RhPt3B4 (C222)

This crystal was built from PtB (I4/mmm) by replacing 25% of the Pt by Rh in an ordered pattern.

Structure relaxed by r2SCAN in our DFT code. Also run on that structure: RPA@r2SCAN (VASP). Relaxed separately: PBEsol (our DFT code) and the machine-learned potential PET-OMat-S.

Computing times, on virtual CPUs of a shared Intel Xeon server
Method | k-points | One run
r2SCAN (our DFT code) | 9×9×7 | 3.8 min on 2 CPUs
PBEsol (our DFT code) | 9×9×7 | 2.8 min on 1 CPU
r2SCAN+SOC (our DFT code) | 9×9×7 | 10 min on 2 CPUs
RPA@r2SCAN (VASP) | n/a | not given
PET-OMat-S | n/a | under 1 s on 1 CPU
One run is the wall time to compute the 8-atom cell from scratch, at fixed geometry with those k-points, plus any analysis of its bands, orbitals and charges, which differs between methods. The RPA's time for a cell covers about twenty starts of its program, on the primitive cell and several k-meshes, which count as one run.

The RPA's numerical error is about 5 meV per atom in a crystal with a clear gap and 15 in one without, or at times three times that, so it doesn't resolve smaller differences. The density of states is a broadened average over interpolated bands, and can be 20% or more from the value at the Fermi level itself.

{"space_group": "C222 (No. 21)", "abc_angstrom": [5.357, 7.558, 5.358], "angles": [90, 90, 90], "sites": [["B", "8l", 0.2559, 0.6374, 0.2439], ["Rh", "2a", 0, 0, 0], ["Pt", "2c", 0, 0.5, 0.5], ["Pt", "2b", 0, 0.5, 0], ["Pt", "2d", 0, 0, 0.5]]}

Property | r2SCAN | PBEsol | RPA@r2SCAN | PET-OMat-S
Formation energy (eV/atom) | −0.190 | −0.109 | −0.071 | −0.143
Volume per atom (Å³) | 13.56 | 13.42 | n/a | 13.73
Density of states within 0.4 eV of E_F (states/eV per atom) | 0.22 | 0.25 | n/a | n/a

It has no band gap in r2SCAN, and the states at the Fermi level are mainly B p, Pt d and Rh d.

At 0 K, r2SCAN finds no imaginary vibration at the zone centre, though PBEsol finds it unstable against strain.